Relaxed structures: Fe2Pd8Ag

Films of Fe2Pd8Ag with (100) faces were cut to different thicknesses. Each has the bulk's composition, and bare surfaces. Indices refer to the conventional cell of the ordered crystal (C2/m). The in-plane lattice was held at the bulk's, and all atoms relaxed.

Fe2Pd8Ag (C2/m), spin-polarized, relaxed in r2SCAN:
{"group": "C2/m", "cell": {"a": 13.858, "b": 3.938, "c": 6.24, "beta": 107.18}, "sites": [["Ag", "2a", 0, 0, 0], ["Fe", "4i", 0.2245, 0.5, 0.6523], ["Pd", "4i", 0.0467, 0.5, 0.7244], ["Pd", "4i", 0.1015, 0, 0.4666], ["Pd", "4i", 0.1474, 0.5, 0.2089], ["Pd", "4i", 0.1824, 0, 0.9174]]}

The (100) surface of Fe2Pd8Ag (C2/m), 6.6 Å film, spin-polarized, relaxed in PBEsol:
11
Lattice="3.8746 0 0 0 6.1623 0 0 0 18.9688" pbc="T T F"
Fe 0 5.081 6.804
Pd 1.937 0.648 7.023
Pd 0 2.589 7.505
Pd 1.937 4.399 8.169
Pd 0 0.13 8.922
Ag 1.937 1.961 9.484
Pd 0 3.792 10.047
Pd 1.937 5.684 10.8
Pd 0 1.332 11.464
Pd 1.937 3.274 11.946
Fe 0 5.003 12.165

The (100) surface of Fe2Pd8Ag (C2/m), 6.6 Å film, spin-polarized, relaxed in r2SCAN:
11
Lattice="3.9375 0 0 0 6.2432 0 0 0 18.9688" pbc="T T F"
Fe 0 5.17 6.828
Pd 1.969 0.647 7.002
Pd 0 2.634 7.49
Pd 1.969 4.455 8.153
Pd 0 0.135 8.931
Ag 1.969 1.987 9.484
Pd 0 3.838 10.037
Pd 1.969 5.761 10.816
Pd 0 1.339 11.479
Pd 1.969 3.326 11.967
Fe 0 5.046 12.141

The (100) surface of Fe2Pd8Ag (C2/m), 13.2 Å film, spin-polarized, relaxed in PBEsol:
22
Lattice="3.8746 0 0 0 6.1623 0 0 0 25.5791" pbc="T T F"
Fe 0 5.064 6.799
Pd 1.937 0.621 6.999
Pd 0 2.59 7.51
Pd 1.937 4.405 8.2
Pd 0 0.114 8.914
Ag 1.937 1.954 9.441
Pd 0 3.824 10.096
Pd 1.937 5.658 10.833
Pd 0 1.284 11.419
Pd 1.937 3.195 11.892
Fe 0 4.999 12.448
Fe 1.937 0.884 13.131
Pd 0 2.688 13.688
Pd 1.937 4.598 14.16
Pd 0 0.225 14.747
Pd 1.937 2.058 15.483
Ag 0 3.928 16.138
Pd 1.937 5.769 16.665
Pd 0 1.477 17.379
Pd 1.937 3.292 18.069
Pd 0 5.261 18.58
Fe 1.937 0.819 18.78

The (100) surface of Fe2Pd8Ag (C2/m), 13.2 Å film, spin-polarized, relaxed in r2SCAN:
22
Lattice="3.9375 0 0 0 6.2432 0 0 0 25.5791" pbc="T T F"
Fe 0 5.114 6.824
Pd 1.969 0.584 6.966
Pd 0 2.614 7.49
Pd 1.969 4.436 8.19
Pd 0 0.089 8.921
Ag 1.969 1.95 9.422
Pd 0 3.851 10.096
Pd 1.969 5.713 10.858
Pd 0 1.274 11.443
Pd 1.969 3.198 11.879
Fe 0 5.038 12.43
Fe 1.969 0.922 13.149
Pd 0 2.762 13.7
Pd 1.969 4.685 14.136
Pd 0 0.246 14.721
Pd 1.969 2.109 15.483
Ag 0 4.01 16.158
Pd 1.969 5.87 16.658
Pd 0 1.524 17.389
Pd 1.969 3.346 18.089
Pd 0 5.375 18.613
Fe 1.969 0.846 18.755

The (100) surface of Fe2Pd8Ag (C2/m), 19.8 Å film, spin-polarized, relaxed in PBEsol:
33
Lattice="3.8746 0 0 0 6.1623 0 0 0 32.1894" pbc="T T F"
Fe 0 5.066 6.797
Pd 1.937 0.629 6.996
Pd 0 2.596 7.508
Pd 1.937 4.411 8.199
Pd 0 0.122 8.907
Ag 1.937 1.961 9.441
Pd 0 3.831 10.097
Pd 1.937 5.659 10.829
Pd 0 1.283 11.413
Pd 1.937 3.201 11.895
Fe 0 5.003 12.455
Fe 1.937 0.877 13.118
Pd 0 2.676 13.68
Pd 1.937 4.605 14.165
Pd 0 0.229 14.772
Pd 1.937 2.04 15.477
Ag 0 3.922 16.095
Pd 1.937 5.803 16.712
Pd 0 1.452 17.417
Pd 1.937 3.238 18.025
Pd 0 5.167 18.51
Fe 1.937 0.804 19.071
Fe 0 2.84 19.735
Pd 1.937 4.642 20.295
Pd 0 0.398 20.777
Pd 1.937 2.184 21.36
Pd 0 4.012 22.092
Ag 1.937 5.882 22.749
Pd 0 1.559 23.282
Pd 1.937 3.432 23.991
Pd 0 5.247 24.681
Pd 1.937 1.052 25.194
Fe 0 2.777 25.392

The (100) surface of Fe2Pd8Ag (C2/m), 19.8 Å film, spin-polarized, relaxed in r2SCAN:
33
Lattice="3.9375 0 0 0 6.2432 0 0 0 32.1894" pbc="T T F"
Fe 0 5.075 6.822
Pd 1.969 0.551 6.962
Pd 0 2.579 7.487
Pd 1.969 4.402 8.19
Pd 0 0.06 8.911
Ag 1.969 1.919 9.42
Pd 0 3.821 10.096
Pd 1.969 5.678 10.851
Pd 0 1.235 11.434
Pd 1.969 3.17 11.88
Fe 0 5.007 12.435
Fe 1.969 0.886 13.135
Pd 0 2.713 13.685
Pd 1.969 4.667 14.135
Pd 0 0.224 14.749
Pd 1.969 2.063 15.481
Ag 0 3.973 16.095
Pd 1.969 5.883 16.708
Pd 0 1.479 17.44
Pd 1.969 3.279 18.054
Pd 0 5.233 18.504
Fe 1.969 0.817 19.054
Fe 0 2.939 19.754
Pd 1.969 4.776 20.309
Pd 0 0.467 20.755
Pd 1.969 2.268 21.339
Pd 0 4.125 22.094
Ag 1.969 6.027 22.769
Pd 0 1.643 23.278
Pd 1.969 3.544 23.999
Pd 0 5.367 24.702
Pd 1.969 1.151 25.227
Fe 0 2.871 25.367
